Relaxed structures: Bi2O2S

Films of Bi2O2S with (101) faces were cut to different thicknesses. Each has the bulk's composition, and bare surfaces. The in-plane lattice was held at the bulk's, and all atoms relaxed.

Bi2O2S (I4/mmm), relaxed in PBE (VASP):
{"group": "I4/mmm", "cell": {"a": 3.871, "c": 12.142}, "sites": [["Bi", "4e", 0, 0, 0.3566], ["O", "4d", 0, 0.5, 0.25], ["S", "2a", 0, 0, 0]]}

The (101) surface of Bi2O2S (I4/mmm), 3.7 Å film, relaxed in PBE (VASP):
5
Lattice="3.871 0 0 -1.9355 6.3719 0 0 0 15.6301" pbc="T T F"
O 0 2.117 6.811
Bi 1.935 0.786 7.004
S 1.935 5.196 7.815
Bi 0 3.235 8.627
O 1.935 1.903 8.819

The (101) surface of Bi2O2S (I4/mmm), 7.4 Å film, relaxed in PBE (VASP):
10
Lattice="3.871 0 0 -1.9355 6.3719 0 0 0 19.3183" pbc="T T F"
O 0 1.827 6.717
Bi 1.935 0.466 6.751
S 1.935 5.11 7.841
Bi 0 2.835 8.629
O 1.935 1.514 8.666
Bi 1.935 0.009 10.689
O 0 1.331 10.653
S 1.935 4.107 11.478
O 1.935 1.018 12.601
Bi 0 2.379 12.567

The (101) surface of Bi2O2S (I4/mmm), 11.1 Å film, relaxed in PBE (VASP):
15
Lattice="3.871 0 0 -1.9355 6.3719 0 0 0 23.0065" pbc="T T F"
Bi 1.935 0.222 6.621
O 0 1.582 6.611
S 1.935 4.914 7.793
O 1.935 1.283 8.525
Bi 0 2.534 8.561
O 0 1.055 10.518
Bi 0 6.018 10.466
S 1.935 4.02 11.503
O 1.935 0.614 12.488
Bi 0 2.023 12.54
Bi 0 5.507 14.445
O 0 0.386 14.482
S 1.935 3.127 15.214
O 1.935 0.087 16.395
Bi 0 1.447 16.385
